Relaxed structures: LiBeP

A uniaxial stress strained LiBeP along [001]. Positive strain is tensile. The atoms and the rest of the lattice relaxed, so that the only stress is the imposed one.

LiBeP (P4/nmm), relaxed in PBEsol (Quantum ESPRESSO):
{"group": "P4/nmm", "origin": 2, "cell": {"a": 3.582, "c": 5.952}, "sites": [["Be", "2a", 0.25, 0.75, 0], ["Li", "2c", 0.25, 0.25, 0.6484], ["P", "2c", 0.25, 0.25, 0.2195]]}

LiBeP (P4/nmm), relaxed in PBEsol+D3(BJ) (VASP):
{"group": "P4/nmm", "origin": 2, "cell": {"a": 3.529, "c": 5.826}, "sites": [["Be", "2a", 0.25, 0.75, 0], ["Li", "2c", 0.25, 0.25, 0.6507], ["P", "2c", 0.25, 0.25, 0.2242]]}

LiBeP (P4/nmm), -0.75% uniaxial strain along [001], relaxed in PBEsol (Quantum ESPRESSO):
{"group": "P4/nmm", "origin": 2, "cell": {"a": 3.585, "c": 5.907}, "sites": [["Be", "2a", 0.25, 0.75, 0], ["Li", "2c", 0.25, 0.25, 0.6491], ["P", "2c", 0.25, 0.25, 0.2204]]}

LiBeP (P4/nmm), -0.75% uniaxial strain along [001], relaxed in PBEsol+D3(BJ) (VASP):
{"group": "P4/nmm", "origin": 2, "cell": {"a": 3.533, "c": 5.781}, "sites": [["Be", "2a", 0.25, 0.75, 0], ["Li", "2c", 0.25, 0.25, 0.6517], ["P", "2c", 0.25, 0.25, 0.225]]}

LiBeP (P4/nmm), +0.75% uniaxial strain along [001], relaxed in PBEsol (Quantum ESPRESSO):
{"group": "P4/nmm", "origin": 2, "cell": {"a": 3.578, "c": 5.997}, "sites": [["Be", "2a", 0.25, 0.75, 0], ["Li", "2c", 0.25, 0.25, 0.6479], ["P", "2c", 0.25, 0.25, 0.2186]]}

LiBeP (P4/nmm), +0.75% uniaxial strain along [001], relaxed in PBEsol+D3(BJ) (VASP):
{"group": "P4/nmm", "origin": 2, "cell": {"a": 3.525, "c": 5.869}, "sites": [["Be", "2a", 0.25, 0.75, 0], ["Li", "2c", 0.25, 0.25, 0.6495], ["P", "2c", 0.25, 0.25, 0.2233]]}

LiBeP (P4/nmm), +1.5% uniaxial strain along [001], relaxed in PBEsol (Quantum ESPRESSO):
{"group": "P4/nmm", "origin": 2, "cell": {"a": 3.575, "c": 6.041}, "sites": [["Be", "2a", 0.25, 0.75, 0], ["Li", "2c", 0.25, 0.25, 0.6476], ["P", "2c", 0.25, 0.25, 0.2177]]}

LiBeP (P4/nmm), +1.5% uniaxial strain along [001], relaxed in PBEsol+D3(BJ) (VASP):
{"group": "P4/nmm", "origin": 2, "cell": {"a": 3.523, "c": 5.913}, "sites": [["Be", "2a", 0.25, 0.75, 0], ["Li", "2c", 0.25, 0.25, 0.6488], ["P", "2c", 0.25, 0.25, 0.2224]]}

LiBeP (P4/nmm), +1.5% uniaxial strain along [001], other dimensions held, relaxed in PBEsol (Quantum ESPRESSO):
{"group": "P4/nmm", "origin": 2, "cell": {"a": 3.582, "c": 6.041}, "sites": [["Be", "2a", 0.25, 0.75, 0], ["Li", "2c", 0.25, 0.25, 0.6476], ["P", "2c", 0.25, 0.25, 0.2175]]}

LiBeP (P4/nmm), +1.5% uniaxial strain along [001], other dimensions held, relaxed in PBEsol+D3(BJ) (VASP):
{"group": "P4/nmm", "origin": 2, "cell": {"a": 3.529, "c": 5.913}, "sites": [["Be", "2a", 0.25, 0.75, 0], ["Li", "2c", 0.25, 0.25, 0.6488], ["P", "2c", 0.25, 0.25, 0.2222]]}
